Relaxed structures: LiCuIn2Se4

Biaxial strain was applied to LiCuIn2Se4 in the (001) plane. Positive strain is tensile. The atoms and the rest of the lattice relaxed, so that the only stress is the imposed one.

LiCuIn2Se4 (I-4), -0.5% biaxial strain in the (001) plane, relaxed in PBEsol (GPAW):
{"group": "I-4", "cell": {"a": 5.801, "c": 11.791}, "sites": [["Cu", "2d", 0, 0.5, 0.75], ["In", "2b", 0, 0, 0.5], ["In", "2c", 0, 0.5, 0.25], ["Li", "2a", 0, 0, 0], ["Se", "8g", 0.2281, 0.7417, 0.8713]]}

LiCuIn2Se4 (I-4), -1% biaxial strain in the (001) plane, relaxed in PBEsol (GPAW):
{"group": "I-4", "cell": {"a": 5.772, "c": 11.863}, "sites": [["Cu", "2d", 0, 0.5, 0.75], ["In", "2b", 0, 0, 0.5], ["In", "2c", 0, 0.5, 0.25], ["Li", "2a", 0, 0, 0], ["Se", "8g", 0.2275, 0.742, 0.8713]]}

LiCuIn2Se4 (I-4), -1.5% biaxial strain in the (001) plane, relaxed in PBEsol (GPAW):
{"group": "I-4", "cell": {"a": 5.743, "c": 11.935}, "sites": [["Cu", "2d", 0, 0.5, 0.75], ["In", "2b", 0, 0, 0.5], ["In", "2c", 0, 0.5, 0.25], ["Li", "2a", 0, 0, 0], ["Se", "8g", 0.2269, 0.7423, 0.8714]]}

LiCuIn2Se4 (I-4), -1.5% biaxial strain in the (001) plane, other dimensions held, relaxed in PBEsol (GPAW):
{"group": "I-4", "cell": {"a": 5.743, "c": 11.717}, "sites": [["Cu", "2d", 0, 0.5, 0.75], ["In", "2b", 0, 0, 0.5], ["In", "2c", 0, 0.5, 0.25], ["Li", "2a", 0, 0, 0], ["Se", "8g", 0.2258, 0.7433, 0.8719]]}
